Mg6In2N (P4/mmm)

The starting structure is a calculated one, made by putting other elements into a structure from the Materials Project or the Crystallography Open Database and relaxing it with the learned potential PET-OMat.

We optimised the atoms and lattice with plane-wave r2SCAN in our DFT code, keeping the symmetry. For comparison we relaxed it with the hybrid HSE06 (our DFT code) and PBEsol (our DFT code).

Computing times, on virtual CPUs of a shared AMD EPYC server
Method | k-points | One run
r2SCAN (our DFT code) | 7×7×3 | 20 s on 1 CPU
PBEsol (our DFT code) | 7×7×3 | 14 s on 1 CPU
r2SCAN+rVV10 (VASP) | 7×7×3 | not given
TM (VASP) | 7×7×3 | not given
HSE06 (our DFT code) | 7×7×3 | 29 s on 4 CPUs
One run is the wall time to compute the 9-atom cell from scratch, at fixed geometry with those k-points, plus any analysis of its bands, orbitals and charges, which differs between methods.

The resistivity is only the part that phonons cause in a perfect, ordered crystal, by the Boltzmann equation with harmonic phonons and no thermal expansion. In tests, half of 74 compounds measured 1.1 to 2 times r2SCAN's value, or 1.2 to 2.1 times PBEsol's, in part from their defects. A quarter measured more, carbides often several times as much, and a few about a third less than was computed. The mean over directions is the inverse of the mean conductivity, and is near a polycrystal's value. HSE06 tends to make a metal's bands too wide and its moments too large, so a GGA is often nearer to measurement.

The crystal is tetragonal (P4/mmm). Its primitive cell in fractional coordinates:
a, b, c = 4.385, 4.385, 8.941 Å; α, β, γ = 90°, 90°, 90°
N 0 0 0
Mg 0 0.5 0.5
Mg 0.5 0 0.5
Mg 0 0.5 0
Mg 0.5 0 0
Mg 0 0 0.237
Mg 0 0 0.763
In 0.5 0.5 0.2636
In 0.5 0.5 0.7364

At 0 K, r2SCAN finds no imaginary vibration in a supercell of 162 atoms.

Property | Method and value
Formation energy (eV/atom) | r2SCAN gives −0.308, HSE06 gives −0.246, PBEsol gives −0.276
Volume per atom (Å³) | r2SCAN gives 19.10, HSE06 gives 19.28, PBEsol gives 19.00
Resistivity from phonons at 300 K (mean over directions), in μΩ cm | r2SCAN gives 13.0, PBEsol gives 13.2
Bulk modulus (GPa) | HSE06 gives 55, PBEsol gives 55

It has no band gap in r2SCAN. It has none in HSE06 either. Local-orbital PBEsol in the program CP2K has no result, as its relaxation didn't settle in 14 steps.